Relaxed structures: WS2

In WS2, every S atom was replaced by O, Se or Te. Each began in the structure of WS2, and the atoms and the lattice relaxed within its symmetry.

WO2 (P63/mmc), unstable to distortion according to a learned potential, relaxed in rVV10:
{"group": "P6_3/mmc", "cell": {"a": 2.859, "c": 9.961}, "sites": [["O", "4f", "1/3", "2/3", 0.6252], ["W", "2c", "1/3", "2/3", 0.25]]}

WSe2 (P63/mmc), held on the lattice of WS2, relaxed in rVV10:
{"group": "P6_3/mmc", "cell": {"a": 3.214, "c": 12.483}, "sites": [["Se", "4f", "1/3", "2/3", 0.6117], ["W", "2c", "1/3", "2/3", 0.25]]}
